Relaxed structures: MgZnSe2

Biaxial strain was applied to MgZnSe2 in the (0001) plane. Positive strain is tensile. Indices refer to the conventional cell of the ordered crystal (R3m). On the cubic axes of the simpler crystal in which Mg and Zn aren't told apart, (0001) is of the type {111}. The atoms and the rest of the lattice relaxed, so that the only stress is the imposed one.

MgZnSe2 (R3m), relaxed in PBEsol+U (VASP):
{"group": "R3m", "cell": {"a": 4.055, "c": 20.054}, "sites": [["Mg", "3a", 0, 0, 0.9994], ["Se", "3a", 0, 0, 0.3799], ["Se", "3a", 0, 0, 0.8709], ["Zn", "3a", 0, 0, 0.4999]]}

MgZnSe2 (R3m), -1.2% biaxial strain in the (0001) plane, relaxed in r2SCAN (VASP):
{"group": "R3m", "cell": {"a": 4.05, "c": 20.315}, "sites": [["Mg", "3a", 0, 0, 0.9994], ["Se", "3a", 0, 0, 0.3787], ["Se", "3a", 0, 0, 0.8727], ["Zn", "3a", 0, 0, 0.4993]]}

MgZnSe2 (R3m), -1.2% biaxial strain in the (0001) plane, relaxed in PBEsol (Quantum ESPRESSO):
{"group": "R3m", "cell": {"a": 4.031, "c": 20.299}, "sites": [["Mg", "3a", 0, 0, 0.999], ["Se", "3a", 0, 0, 0.3795], ["Se", "3a", 0, 0, 0.8722], ["Zn", "3a", 0, 0, 0.4994]]}

MgZnSe2 (R3m), -1.2% biaxial strain in the (0001) plane, relaxed in PBEsol+U (VASP):
{"group": "R3m", "cell": {"a": 4.006, "c": 20.225}, "sites": [["Mg", "3a", 0, 0, 0.9987], ["Se", "3a", 0, 0, 0.3806], ["Se", "3a", 0, 0, 0.8714], ["Zn", "3a", 0, 0, 0.4994]]}

MgZnSe2 (R3m), -2.4% biaxial strain in the (0001) plane, relaxed in r2SCAN (VASP):
{"group": "R3m", "cell": {"a": 4.001, "c": 20.494}, "sites": [["Mg", "3a", 0, 0, 0.9987], ["Se", "3a", 0, 0, 0.3795], ["Se", "3a", 0, 0, 0.8733], ["Zn", "3a", 0, 0, 0.4986]]}

MgZnSe2 (R3m), -2.4% biaxial strain in the (0001) plane, relaxed in PBEsol (Quantum ESPRESSO):
{"group": "R3m", "cell": {"a": 3.982, "c": 20.482}, "sites": [["Mg", "3a", 0, 0, 0.9983], ["Se", "3a", 0, 0, 0.3802], ["Se", "3a", 0, 0, 0.8728], ["Zn", "3a", 0, 0, 0.4988]]}

MgZnSe2 (R3m), -2.4% biaxial strain in the (0001) plane, relaxed in PBEsol+U (VASP):
{"group": "R3m", "cell": {"a": 3.958, "c": 20.398}, "sites": [["Mg", "3a", 0, 0, 0.002], ["Se", "3a", 0, 0, 0.1281], ["Se", "3a", 0, 0, 0.6187], ["Zn", "3a", 0, 0, 0.5011]]}

MgZnSe2 (R3m), -3.6% biaxial strain in the (0001) plane, relaxed in r2SCAN (VASP):
{"group": "R3m", "cell": {"a": 3.952, "c": 20.663}, "sites": [["Mg", "3a", 0, 0, 0.998], ["Se", "3a", 0, 0, 0.3802], ["Se", "3a", 0, 0, 0.8738], ["Zn", "3a", 0, 0, 0.4981]]}

MgZnSe2 (R3m), -3.6% biaxial strain in the (0001) plane, relaxed in PBEsol (Quantum ESPRESSO):
{"group": "R3m", "cell": {"a": 3.933, "c": 20.664}, "sites": [["Mg", "3a", 0, 0, 0.0024], ["Se", "3a", 0, 0, 0.1266], ["Se", "3a", 0, 0, 0.619], ["Zn", "3a", 0, 0, 0.5018]]}

MgZnSe2 (R3m), -3.6% biaxial strain in the (0001) plane, relaxed in PBEsol+U (VASP):
{"group": "R3m", "cell": {"a": 3.909, "c": 20.574}, "sites": [["Mg", "3a", 0, 0, 0.0027], ["Se", "3a", 0, 0, 0.1275], ["Se", "3a", 0, 0, 0.618], ["Zn", "3a", 0, 0, 0.5017]]}

MgZnSe2 (R3m), -3.6% biaxial strain in the (0001) plane, other dimensions held, relaxed in r2SCAN (VASP):
{"group": "R3m", "cell": {"a": 3.952, "c": 20.147}, "sites": [["Mg", "3a", 0, 0, 0.9985], ["Se", "3a", 0, 0, 0.3794], ["Se", "3a", 0, 0, 0.8732], ["Zn", "3a", 0, 0, 0.4989]]}

MgZnSe2 (R3m), -3.6% biaxial strain in the (0001) plane, other dimensions held, relaxed in PBEsol (Quantum ESPRESSO):
{"group": "R3m", "cell": {"a": 3.933, "c": 20.118}, "sites": [["Mg", "3a", 0, 0, 0.0019], ["Se", "3a", 0, 0, 0.1272], ["Se", "3a", 0, 0, 0.6199], ["Zn", "3a", 0, 0, 0.501]]}

MgZnSe2 (R3m), -3.6% biaxial strain in the (0001) plane, other dimensions held, relaxed in PBEsol+U (VASP):
{"group": "R3m", "cell": {"a": 3.909, "c": 20.053}, "sites": [["Mg", "3a", 0, 0, 0.0023], ["Se", "3a", 0, 0, 0.1281], ["Se", "3a", 0, 0, 0.6187], ["Zn", "3a", 0, 0, 0.5008]]}
